Relaxed structures: CaGa4O7

In CaGa4O7, one Ga atom in 16 (site 2 of 2) was replaced by B, Mo or Ru. All runs used one cell of 48 atoms, in which the atoms and the lattice relaxed.

CaGa4O7 (C2/c), relaxed in LC-ωPBE:
{"group": "C2/c", "cell": {"a": 13.09, "b": 9.108, "c": 5.605, "beta": 104.76}, "sites": [["Ca", "4e", 0, 0.2073, 0.75], ["Ga", "8f", 0.1213, 0.4365, 0.2467], ["Ga", "8f", 0.1601, 0.085, 0.3124], ["O", "4e", 0, 0.4658, 0.75], ["O", "8f", 0.1142, 0.2505, 0.1385], ["O", "8f", 0.1145, 0.0649, 0.592], ["O", "8f", 0.1933, 0.4402, 0.5808]]}

B substituting for Ga (site 2 of 2) in CaGa4O7 (C2/c), 1 in 16, relaxed in HSE06:
48
Lattice="5.0456 -4.4634 5.3749 -5.1397 -4.5775 -5.3817 7.9474 -4.442 -5.3461" pbc="T T T"
O 3.428 -8.411 -7.581
Ca 1.718 -7.163 -6.669
Ga 3.704 -9.697 -6.284
O 6.629 -6.689 -6.061
O 5.492 -9.542 -5.809
O -1.002 -5.07 -5.82
O -3.79 -5.03 -5.054
O 3.798 -4.11 -4.897
O 2.831 -9.43 -4.668
O 2.769 -7.058 -4.435
Ga 5.553 -3.681 -4.348
Ga 9.052 -9.474 -4.059
Ga 5.841 -9.51 -3.976
O 7.445 -8.589 -3.994
Ca 7.638 -6.252 -4.015
Ga 2.688 -5.303 -3.96
Ga -0.517 -5.088 -4.006
O 1.131 -4.309 -3.974
B 3.02 -8.318 -3.7
Ga -3.476 -3.762 -3.735
O 5.765 -11.217 -3.38
O -0.665 -6.777 -3.404
O 4.532 -8.414 -3.183
O 5.899 -5.046 -3.158
O -1.717 -3.962 -3.131
O 2.173 -8.465 -2.497
O 9.543 -9.457 -2.246
O 3.112 -5.13 -2.159
O 2.042 -2.266 -1.993
O 8.388 -6.647 -1.793
Ga 11.313 -9.662 -1.657
Ga 4.896 -5.245 -1.651
O 6.741 -9.307 -1.394
Ga 5.141 -8.39 -1.401
Ca 0.346 -7.235 -1.388
Ga 1.911 -3.949 -1.382
Ga 8.328 -8.386 -1.311
O 0.323 -4.852 -1.304
Ga -1.268 -3.946 -1.303
Ga 2.335 -9.757 -1.151
O 5.256 -6.744 -0.697
O 11.609 -8.269 -0.489
O 5.162 -3.872 -0.463
O 2.328 -3.883 0.456
O 1.22 -6.722 0.694
Ga 4.112 -3.699 1.025
Ca 6.219 -6.278 1.343
O 4.439 -5.06 2.216

B substituting for Ga (site 2 of 2) in CaGa4O7 (C2/c), 1 in 16, relaxed in PBEsol:
48
Lattice="5.0267 -4.452 5.3543 -5.1294 -4.575 -5.3603 7.9334 -4.427 -5.3375" pbc="T T T"
O 3.409 -8.386 -7.557
Ga 6.665 -8.369 -6.612
Ca 1.717 -7.155 -6.641
Ga 3.691 -9.686 -6.268
O 6.617 -6.666 -6.023
O 5.487 -9.556 -5.795
O -0.988 -5.084 -5.794
O -3.797 -5.03 -5.034
O 2.816 -9.427 -4.649
O 2.747 -7.05 -4.45
Ga 5.547 -3.665 -4.345
Ga 9.023 -9.449 -4.083
Ga 5.826 -9.494 -3.953
O 7.419 -8.544 -3.983
Ca 7.633 -6.224 -4.013
Ga 2.682 -5.293 -3.964
Ga -0.509 -5.075 -3.974
O 1.134 -4.267 -3.937
B 3.007 -8.301 -3.69
Ga -3.469 -3.755 -3.715
O -0.669 -6.766 -3.369
O 5.747 -11.201 -3.344
O 4.513 -8.377 -3.18
O 5.896 -5.045 -3.164
O -1.705 -3.927 -3.112
O 2.152 -8.438 -2.488
O 9.507 -9.462 -2.258
O 3.097 -5.157 -2.15
O 2.05 -2.257 -2.015
O 8.359 -6.625 -1.826
Ga 11.283 -9.639 -1.668
Ga 4.891 -5.233 -1.654
O 6.717 -9.308 -1.389
Ga 5.122 -8.369 -1.393
Ca 0.348 -7.246 -1.389
Ga 1.898 -3.942 -1.404
Ga 8.3 -8.365 -1.334
O 0.318 -4.872 -1.281
Ga 2.324 -9.743 -1.145
O 5.253 -6.725 -0.68
O 11.588 -8.231 -0.509
O 5.16 -3.852 -0.467
O 2.304 -3.84 0.446
O 8.809 -8.529 0.466
O 1.215 -6.716 0.662
Ga 4.094 -3.681 1.014
Ca 6.201 -6.249 1.331
O 4.438 -5.052 2.202

B substituting for Ga (site 2 of 2) in CaGa4O7 (C2/c), 1 in 16, relaxed in r2SCAN:
48
Lattice="5.0289 -4.4478 5.3604 -5.132 -4.5713 -5.3666 7.9369 -4.423 -5.3436" pbc="T T T"
O 3.42 -8.394 -7.586
Ca 1.714 -7.157 -6.651
Ga 3.701 -9.678 -6.287
O 6.614 -6.669 -6.042
O 5.49 -9.532 -5.813
O -0.989 -5.076 -5.814
O -3.786 -5.012 -5.059
O 3.785 -4.079 -4.883
O 2.827 -9.407 -4.675
O 2.757 -7.033 -4.446
Ga 5.541 -3.661 -4.336
Ga 9.029 -9.436 -4.063
Ga 5.829 -9.478 -3.977
O 7.425 -8.548 -3.983
Ca 7.635 -6.213 -4.016
Ga 2.678 -5.282 -3.959
Ga -0.513 -5.069 -3.998
O 1.128 -4.278 -3.956
B 3.01 -8.291 -3.706
Ga -3.466 -3.75 -3.732
O 5.74 -11.178 -3.363
O -0.68 -6.751 -3.384
O 4.525 -8.375 -3.189
O 5.89 -5.027 -3.146
O -1.707 -3.931 -3.13
O 2.16 -8.444 -2.506
O 9.517 -9.442 -2.247
O 3.095 -5.141 -2.15
O 2.057 -2.266 -2.004
O 8.371 -6.628 -1.812
Ga 11.286 -9.629 -1.657
Ga 4.88 -5.234 -1.647
O 6.727 -9.293 -1.382
Ga 5.131 -8.37 -1.406
Ca 0.345 -7.238 -1.387
Ga 1.901 -3.942 -1.384
Ga 8.307 -8.363 -1.318
O 0.318 -4.852 -1.292
Ga -1.268 -3.94 -1.299
Ga 2.332 -9.736 -1.159
O 5.24 -6.73 -0.69
O 11.586 -8.236 -0.486
O 5.15 -3.865 -0.452
O 2.307 -3.849 0.459
O 1.22 -6.697 0.678
Ga 4.091 -3.678 1.026
Ca 6.204 -6.244 1.331
O 4.432 -5.035 2.224

B substituting for Ga (site 2 of 2) in CaGa4O7 (C2/c), 1 in 16, relaxed in LC-ωPBE:
48
Lattice="5.0209 -4.4452 5.3522 -5.1205 -4.5638 -5.3574 7.9244 -4.4203 -5.3356" pbc="T T T"
O 3.428 -8.395 -7.58
Ca 1.712 -7.148 -6.645
Ga 3.703 -9.665 -6.281
O 6.602 -6.668 -6.048
O 5.482 -9.505 -5.807
O -0.991 -5.057 -5.809
O -3.765 -5.002 -5.052
O 3.783 -4.087 -4.872
O 2.835 -9.389 -4.678
O 2.766 -7.018 -4.425
Ga 5.528 -3.661 -4.323
Ga 5.824 -9.468 -3.981
Ga 9.02 -9.43 -4.04
O 7.418 -8.556 -3.983
Ca 7.616 -6.213 -4.007
Ga -0.516 -5.065 -4.001
O 1.125 -4.297 -3.969
Ga 2.676 -5.276 -3.944
B 3.022 -8.283 -3.7
Ga -3.458 -3.747 -3.731
O 5.731 -11.161 -3.376
O -0.684 -6.741 -3.392
O 4.524 -8.379 -3.183
O 5.871 -5.012 -3.13
O -1.708 -3.941 -3.13
O 2.17 -8.444 -2.501
O 9.508 -9.418 -2.236
O 3.095 -5.113 -2.148
O 2.047 -2.267 -1.983
O 8.365 -6.629 -1.791
Ga 11.269 -9.62 -1.647
Ga 4.868 -5.229 -1.638
O 6.72 -9.27 -1.391
Ga 5.126 -8.365 -1.407
Ca 0.338 -7.217 -1.382
Ga 1.903 -3.937 -1.367
Ga 8.297 -8.356 -1.304
O 0.32 -4.827 -1.305
Ga -1.265 -3.934 -1.31
Ga 2.331 -9.724 -1.16
O 5.226 -6.728 -0.702
O 11.558 -8.242 -0.474
O 5.13 -3.868 -0.446
O 2.312 -3.869 0.464
O 1.213 -6.687 0.697
Ga 4.086 -3.68 1.031
Ca 6.197 -6.245 1.33
O 4.416 -5.025 2.228

Mo substituting for Ga (site 2 of 2) in CaGa4O7 (C2/c), 1 in 16, spin-polarized, relaxed in HSE06:
48
Lattice="5.1722 -4.6215 5.4995 -5.0686 -4.5032 -5.4973 8.113 -4.6514 -5.4818" pbc="T T T"
O 3.714 -8.531 -7.702
Ca 1.898 -7.297 -6.921
Ga 4.037 -9.945 -6.564
Ga -2.683 -5.291 -6.409
O 6.83 -6.906 -6.242
O 5.8 -9.769 -5.935
O -0.893 -5.152 -5.859
O 3.019 -9.743 -5.066
O -3.698 -5.137 -4.899
O 2.513 -6.81 -4.72
Ga 5.749 -3.923 -4.492
Ga 2.703 -5.074 -4.185
Ga 6.199 -9.843 -4.097
O 7.792 -8.908 -4.095
Ca 7.748 -6.559 -4.101
O 1.13 -4.156 -4.111
Ga -0.436 -5.125 -4.047
Ga -3.413 -3.718 -3.755
Mo 3.082 -8.311 -3.709
O 6.243 -11.555 -3.535
O -0.456 -6.841 -3.476
O 6.002 -5.28 -3.269
O -1.64 -3.998 -3.164
O 4.928 -8.934 -3.102
O 3.21 -5.072 -2.367
O 9.883 -9.759 -2.329
O 8.725 -6.947 -2.018
O 2.032 -2.223 -1.979
O 2.293 -8.391 -1.949
Ga 4.962 -5.443 -1.757
Ga 11.656 -10.034 -1.738
Ga 8.676 -8.651 -1.43
O 0.442 -4.845 -1.373
Ga 2.044 -3.945 -1.421
O 7.077 -9.542 -1.334
Ga 5.451 -8.675 -1.323
Ca 0.424 -7.187 -1.322
Ga -1.161 -3.953 -1.348
O 5.372 -6.943 -0.808
O 11.931 -8.685 -0.512
O 5.263 -4.088 -0.523
O 9.151 -8.718 0.395
O 2.5 -4.02 0.408
O 1.379 -6.843 0.775
Ga 4.282 -3.827 1.013
Ca 6.304 -6.427 1.322
Ga 1.303 -5.127 1.33
O 4.548 -5.203 2.222

Mo substituting for Ga (site 2 of 2) in CaGa4O7 (C2/c), 1 in 16, spin-polarized, relaxed in PBEsol (doubtful):
48
Lattice="5.1388 -4.6222 5.4984 -5.0934 -4.5532 -5.4836 8.0446 -4.6188 -5.4377" pbc="T T T"
O 3.583 -8.544 -7.622
Ca 1.818 -7.266 -6.902
Ga 3.926 -9.981 -6.507
Ga -2.723 -5.394 -6.392
O 6.762 -6.886 -6.171
O 5.678 -9.772 -5.866
O -0.933 -5.212 -5.85
O 2.893 -9.802 -4.939
O -3.756 -5.177 -4.898
O 2.637 -6.806 -4.728
Ga 5.696 -3.862 -4.465
Ca 7.674 -6.534 -4.074
Ga 2.692 -5.04 -4.148
O 1.073 -4.193 -4.126
Ga 6.128 -9.825 -4.033
O 7.708 -8.87 -4.048
Ga -0.491 -5.183 -4.014
Mo 3.039 -8.33 -3.738
Ga -3.461 -3.759 -3.732
O 6.1 -11.542 -3.46
O -0.448 -6.905 -3.444
O 5.947 -5.259 -3.267
O -1.677 -4.014 -3.15
O 4.852 -8.796 -3.079
O 9.776 -9.784 -2.274
O 3.161 -5.144 -2.324
O 2.197 -8.529 -2.042
O 8.601 -6.91 -1.99
O 1.998 -2.263 -1.999
Ga 4.949 -5.413 -1.723
Ga 8.58 -8.629 -1.411
O 0.395 -4.911 -1.369
Ga 1.992 -3.984 -1.394
O 6.986 -9.56 -1.324
Ca 0.379 -7.243 -1.309
Ga -1.2 -3.976 -1.323
Ga 5.375 -8.659 -1.244
O 5.302 -6.919 -0.735
O 11.845 -8.626 -0.491
O 5.281 -4.045 -0.502
O 9.049 -8.618 0.428
O 2.465 -4.012 0.433
O 1.32 -6.89 0.761
Ga 4.255 -3.831 1.024
Ga 1.277 -5.167 1.332
Ca 6.182 -6.518 1.377
O 4.536 -5.22 2.228
Ga 3.515 -5.397 3.753

Mo substituting for Ga (site 2 of 2) in CaGa4O7 (C2/c), 1 in 16, spin-polarized, relaxed in r2SCAN:
48
Lattice="5.1634 -4.6185 5.4944 -5.0497 -4.492 -5.4949 8.0908 -4.655 -5.4744" pbc="T T T"
O 3.712 -8.519 -7.7
Ca 1.895 -7.295 -6.924
Ga 4.039 -9.938 -6.57
Ga -2.657 -5.289 -6.407
O 6.799 -6.911 -6.223
O 5.797 -9.786 -5.936
O -0.87 -5.191 -5.851
O 3.008 -9.728 -5.073
O -3.682 -5.114 -4.907
O 2.478 -6.789 -4.72
Ga 5.737 -3.925 -4.484
Ga 2.698 -5.056 -4.178
Ga 6.187 -9.834 -4.096
O 7.773 -8.891 -4.09
Ca 7.727 -6.548 -4.102
O 1.126 -4.143 -4.102
Ga -0.429 -5.125 -4.036
Ga -3.391 -3.697 -3.76
Mo 3.067 -8.295 -3.736
O 6.242 -11.544 -3.529
O -0.455 -6.834 -3.449
O 5.992 -5.279 -3.256
O -1.62 -3.974 -3.168
O 4.909 -8.938 -3.098
O 3.198 -5.075 -2.36
O 9.852 -9.768 -2.322
O 8.704 -6.945 -2.028
O 2.018 -2.214 -1.994
O 2.351 -8.366 -1.935
Ga 11.622 -10.039 -1.729
Ga 4.947 -5.452 -1.75
Ga 8.654 -8.646 -1.432
O 0.449 -4.847 -1.368
Ga 2.042 -3.933 -1.419
O 7.063 -9.545 -1.331
Ga 5.436 -8.681 -1.322
Ca 0.448 -7.188 -1.323
Ga -1.15 -3.949 -1.348
O 5.356 -6.951 -0.798
O 11.913 -8.692 -0.503
O 5.258 -4.1 -0.513
O 9.132 -8.697 0.395
O 2.494 -3.986 0.412
O 1.399 -6.822 0.76
Ga 4.277 -3.82 1.019
Ca 6.266 -6.428 1.318
Ga 1.303 -5.11 1.324
O 4.538 -5.201 2.227

Mo substituting for Ga (site 2 of 2) in CaGa4O7 (C2/c), 1 in 16, spin-polarized, relaxed in LC-ωPBE:
48
Lattice="5.1513 -4.6123 5.4852 -5.0478 -4.4889 -5.4788 8.0759 -4.6373 -5.4593" pbc="T T T"
O 3.704 -8.514 -7.689
Ca 1.894 -7.278 -6.89
Ga 4.006 -9.913 -6.541
Ga -2.667 -5.287 -6.39
O 6.788 -6.897 -6.224
O 5.762 -9.74 -5.911
O -0.882 -5.142 -5.847
O 2.977 -9.685 -5.075
O -3.666 -5.132 -4.882
O 2.516 -6.763 -4.728
Ga 5.719 -3.91 -4.462
Ga 2.69 -5.051 -4.17
Ga 6.176 -9.815 -4.084
O 7.762 -8.894 -4.085
Ca 7.711 -6.543 -4.081
O 1.121 -4.145 -4.098
Ga -0.434 -5.11 -4.042
Ga -3.391 -3.712 -3.753
Mo 3.078 -8.261 -3.682
O 6.215 -11.517 -3.522
O -0.46 -6.817 -3.468
O 5.958 -5.261 -3.241
O -1.628 -3.986 -3.161
O 4.933 -8.897 -3.088
O 3.187 -5.071 -2.353
O 9.844 -9.73 -2.307
O 8.698 -6.932 -2.002
O 2.035 -2.23 -1.971
O 2.271 -8.39 -1.93
Ga 11.606 -10.014 -1.716
Ga 4.932 -5.425 -1.733
Ga 8.649 -8.624 -1.408
O 0.435 -4.829 -1.372
Ga -1.163 -3.95 -1.35
Ga 2.032 -3.942 -1.41
O 7.057 -9.503 -1.323
Ga 5.438 -8.656 -1.316
Ca 0.415 -7.17 -1.31
O 5.324 -6.932 -0.806
O 11.876 -8.682 -0.484
O 5.223 -4.08 -0.506
O 9.11 -8.675 0.412
O 2.484 -4.015 0.413
O 1.387 -6.825 0.782
Ga 4.251 -3.815 1.021
Ca 6.273 -6.42 1.316
Ga 1.3 -5.118 1.339
O 4.531 -5.177 2.231

Ru substituting for Ga (site 2 of 2) in CaGa4O7 (C2/c), 1 in 16, spin-polarized, relaxed in HSE06:
48
Lattice="5.1714 -4.6305 5.5367 -5.1052 -4.4956 -5.4863 8.058 -4.5913 -5.4103" pbc="T T T"
O 3.602 -8.481 -7.662
Ca 1.804 -7.251 -6.869
Ga 3.891 -9.833 -6.445
Ga -2.671 -5.335 -6.411
O 6.788 -6.836 -6.167
O 5.647 -9.644 -5.8
O -0.909 -5.14 -5.803
O 2.808 -9.565 -4.996
O -3.71 -5.149 -4.914
O 2.554 -6.766 -4.785
Ga 5.707 -3.861 -4.436
Ga 2.672 -5.059 -4.168
O 1.091 -4.149 -4.073
Ga 6.117 -9.769 -3.984
Ga 9.331 -9.748 -4.039
O 7.72 -8.854 -4.011
Ca 7.721 -6.502 -4.019
Ga -0.469 -5.129 -3.987
Ga -3.438 -3.735 -3.762
Ru 3.135 -8.164 -3.639
O 6.161 -11.487 -3.446
O -0.494 -6.848 -3.435
O 5.945 -5.238 -3.225
O -1.682 -4.004 -3.125
O 4.884 -8.857 -2.952
O 3.15 -5.164 -2.334
O 9.834 -9.691 -2.228
O 2.249 -8.503 -1.967
O 2.06 -2.288 -1.965
O 8.65 -6.867 -1.894
Ga 4.926 -5.413 -1.701
O 0.386 -4.876 -1.356
Ga 2.005 -4.002 -1.389
Ga 8.637 -8.578 -1.322
Ca 0.435 -7.233 -1.313
Ga -1.208 -3.96 -1.308
O 7.049 -9.484 -1.24
Ga 5.424 -8.629 -1.184
O 5.333 -6.886 -0.703
O 5.161 -4.006 -0.533
O 11.887 -8.625 -0.419
O 2.457 -4.047 0.442
O 9.101 -8.631 0.506
O 1.369 -6.866 0.801
Ga 4.237 -3.827 1.04
Ca 6.308 -6.434 1.429
O 4.553 -5.195 2.251
Ga 3.547 -5.389 3.776

Ru substituting for Ga (site 2 of 2) in CaGa4O7 (C2/c), 1 in 16, spin-polarized, relaxed in PBEsol:
48
Lattice="5.1415 -4.6076 5.5186 -5.0742 -4.4788 -5.4744 8.044 -4.5762 -5.4295" pbc="T T T"
O 3.605 -8.429 -7.692
Ca 1.807 -7.265 -6.874
Ga 6.847 -8.513 -6.715
Ga 3.899 -9.791 -6.479
Ga -2.624 -5.332 -6.379
O 6.778 -6.799 -6.153
O 5.65 -9.64 -5.819
O -0.858 -5.193 -5.773
O 2.768 -9.478 -5.07
O -3.688 -5.131 -4.9
O 2.534 -6.771 -4.793
Ga 5.706 -3.85 -4.455
Ga 2.681 -5.052 -4.182
Ga 9.298 -9.693 -4.085
O 1.114 -4.11 -4.075
Ga 6.091 -9.73 -3.988
O 7.685 -8.788 -4.038
Ca 7.705 -6.457 -4.043
Ga -0.437 -5.108 -3.945
Ga -3.405 -3.7 -3.763
Ru 3.083 -8.155 -3.637
O 6.154 -11.448 -3.443
O -0.476 -6.832 -3.393
O 5.943 -5.23 -3.237
O -1.65 -3.951 -3.116
O 4.819 -8.846 -2.957
O 9.8 -9.669 -2.268
O 3.132 -5.164 -2.343
O 2.051 -2.255 -2.002
O 2.325 -8.42 -1.906
O 8.615 -6.838 -1.948
Ga 4.907 -5.416 -1.72
Ga 8.598 -8.549 -1.367
O 0.39 -4.874 -1.367
Ga 2.003 -3.971 -1.415
O 7.02 -9.487 -1.278
Ca 0.457 -7.214 -1.318
Ga 5.395 -8.613 -1.184
O 5.334 -6.867 -0.694
O 5.129 -3.989 -0.559
O 11.866 -8.578 -0.454
O 2.43 -3.975 0.431
O 9.065 -8.583 0.468
O 1.376 -6.822 0.755
Ga 4.222 -3.801 1.024
Ca 6.3 -6.38 1.393
O 4.555 -5.176 2.237
Ga 3.532 -5.362 3.756

Ru substituting for Ga (site 2 of 2) in CaGa4O7 (C2/c), 1 in 16, spin-polarized, relaxed in r2SCAN:
48
Lattice="5.1579 -4.621 5.5267 -5.0795 -4.4774 -5.4804 8.0509 -4.5906 -5.421" pbc="T T T"
O 3.62 -8.46 -7.687
Ca 1.815 -7.263 -6.875
Ga 3.914 -9.813 -6.473
Ga -2.635 -5.327 -6.398
O 6.779 -6.827 -6.163
O 5.663 -9.649 -5.819
O -0.872 -5.169 -5.795
O 2.805 -9.516 -5.05
O -3.683 -5.129 -4.911
O 2.523 -6.746 -4.789
Ga 5.705 -3.863 -4.44
Ga 2.675 -5.043 -4.167
Ga 9.32 -9.72 -4.057
O 1.104 -4.122 -4.073
Ga 6.116 -9.752 -3.996
O 7.711 -8.826 -4.028
Ca 7.713 -6.481 -4.031
Ga -0.446 -5.111 -3.975
Ga -3.406 -3.706 -3.769
Ru 3.114 -8.148 -3.646
O 6.174 -11.466 -3.453
O -0.485 -6.826 -3.413
O 5.94 -5.234 -3.22
O -1.654 -3.967 -3.128
O 4.868 -8.863 -2.962
O 3.14 -5.163 -2.333
O 9.82 -9.687 -2.244
O 2.063 -2.273 -1.986
O 2.298 -8.452 -1.929
O 8.643 -6.864 -1.922
Ga 4.911 -5.421 -1.704
O 0.396 -4.866 -1.359
Ga 2.009 -3.983 -1.395
O 7.043 -9.485 -1.263
Ga 8.625 -8.571 -1.34
Ca 0.452 -7.217 -1.314
Ga -1.193 -3.946 -1.305
Ga 5.419 -8.629 -1.197
O 5.326 -6.889 -0.705
O 5.144 -4.012 -0.534
O 11.876 -8.62 -0.428
O 2.445 -4.003 0.442
O 9.086 -8.608 0.491
O 1.39 -6.833 0.779
Ga 4.228 -3.812 1.038
Ca 6.3 -6.406 1.405
O 4.553 -5.178 2.253
Ga 3.54 -5.379 3.77

Ru substituting for Ga (site 2 of 2) in CaGa4O7 (C2/c), 1 in 16, spin-polarized, relaxed in LC-ωPBE:
48
Lattice="5.149 -4.6188 5.5158 -5.0846 -4.4799 -5.4605 8.0295 -4.5731 -5.3903" pbc="T T T"
O 3.595 -8.464 -7.647
Ca 1.798 -7.231 -6.837
Ga 3.876 -9.799 -6.421
Ga -2.652 -5.321 -6.396
O 6.755 -6.821 -6.147
O 5.626 -9.612 -5.782
O -0.899 -5.122 -5.79
O 2.802 -9.514 -4.985
O -3.682 -5.13 -4.905
O 2.562 -6.72 -4.769
Ga 5.681 -3.843 -4.408
Ga 2.662 -5.028 -4.142
O 1.085 -4.136 -4.055
Ga 6.098 -9.734 -3.974
Ga 9.296 -9.717 -4.011
O 7.694 -8.831 -3.995
Ca 7.695 -6.474 -4.003
Ga -0.466 -5.109 -3.981
Ga -3.417 -3.725 -3.755
Ru 3.138 -8.114 -3.626
O 6.133 -11.441 -3.433
O -0.497 -6.818 -3.424
O 5.908 -5.212 -3.2
O -1.673 -3.992 -3.118
O 4.88 -8.814 -2.949
O 3.131 -5.159 -2.315
O 9.793 -9.662 -2.207
O 2.236 -8.498 -1.975
O 2.069 -2.296 -1.954
O 8.625 -6.85 -1.88
Ga 4.9 -5.395 -1.682
Ga 1.996 -3.997 -1.371
Ga 8.605 -8.55 -1.307
Ca 0.431 -7.219 -1.303
O 0.383 -4.859 -1.347
Ga -1.205 -3.954 -1.308
O 7.023 -9.445 -1.234
Ga 5.406 -8.602 -1.185
O 5.299 -6.87 -0.702
O 5.127 -3.998 -0.517
O 11.833 -8.61 -0.402
O 9.06 -8.591 0.517
O 2.441 -4.036 0.452
O 1.372 -6.842 0.806
Ga 4.211 -3.815 1.047
Ca 6.288 -6.408 1.425
O 4.524 -5.172 2.257
Ga 3.526 -5.381 3.772
